Relaxed structures: YTaO4

In YTaO4, a fraction x of the Y atoms was replaced by Sc. Every composition used one cell of 12 atoms with 2 of these sites, and the atoms and the lattice relaxed.

YScTa2O8 (P2), relaxed in LDA (GPAW):
{"group": "P2", "cell": {"a": 4.943, "b": 5.463, "c": 5.107, "beta": 94.46}, "sites": [["O", "2e", 0.2404, 0.8993, 0.8346], ["O", "2e", 0.2424, 0.0886, 0.3533], ["O", "2e", 0.2607, 0.5855, 0.2771], ["O", "2e", 0.2903, 0.4174, 0.7805], ["Sc", "1b", 0, 0.7963, 0.5], ["Ta", "1c", 0.5, 0.6919, 0], ["Ta", "1d", 0.5, 0.3085, 0.5], ["Y", "1a", 0, 0.2216, 0]]}
